Relaxed structures: HfTa2C3

Films of HfTa2C3 with (001) faces were cut to different thicknesses. Each has the bulk's composition, and bare surfaces. The in-plane lattice was held at the bulk's, and all atoms relaxed.

The (001) surface of HfTa2C3 (I4/mmm), 6.7 Å film, relaxed in PBEsol:
6
Lattice="3.1758 0 0 0 3.1758 0 0 0 17.5431" pbc="T T F"
C 0 0 6.457
Ta 1.588 1.588 6.671
Hf 0 0 8.772
C 1.588 1.588 8.772
Ta 1.588 1.588 10.872
C 0 0 11.086

The (001) surface of HfTa2C3 (I4/mmm), 13.5 Å film, relaxed in PBEsol:
12
Lattice="3.1758 0 0 0 3.1758 0 0 0 24.2736" pbc="T T F"
C 0 0 6.47
Ta 1.588 1.588 6.664
Hf 0 0 8.808
C 1.588 1.588 8.752
Ta 1.588 1.588 10.999
C 0 0 11.053
C 1.588 1.588 13.22
Ta 0 0 13.274
C 0 0 15.522
Hf 1.588 1.588 15.465
Ta 0 0 17.61
C 1.588 1.588 17.804

The (001) surface of HfTa2C3 (I4/mmm), 20.2 Å film, relaxed in PBEsol:
18
Lattice="3.1758 0 0 0 3.1758 0 0 0 31.004" pbc="T T F"
C 0 0 6.477
Ta 1.588 1.588 6.664
C 1.588 1.588 8.746
Hf 0 0 8.814
Ta 1.588 1.588 11.011
C 0 0 11.055
C 1.588 1.588 13.228
Ta 0 0 13.267
C 0 0 15.502
Hf 1.588 1.588 15.502
Ta 0 0 17.737
C 1.588 1.588 17.776
C 0 0 19.949
Ta 1.588 1.588 19.993
Hf 0 0 22.19
C 1.588 1.588 22.258
Ta 1.588 1.588 24.34
C 0 0 24.527
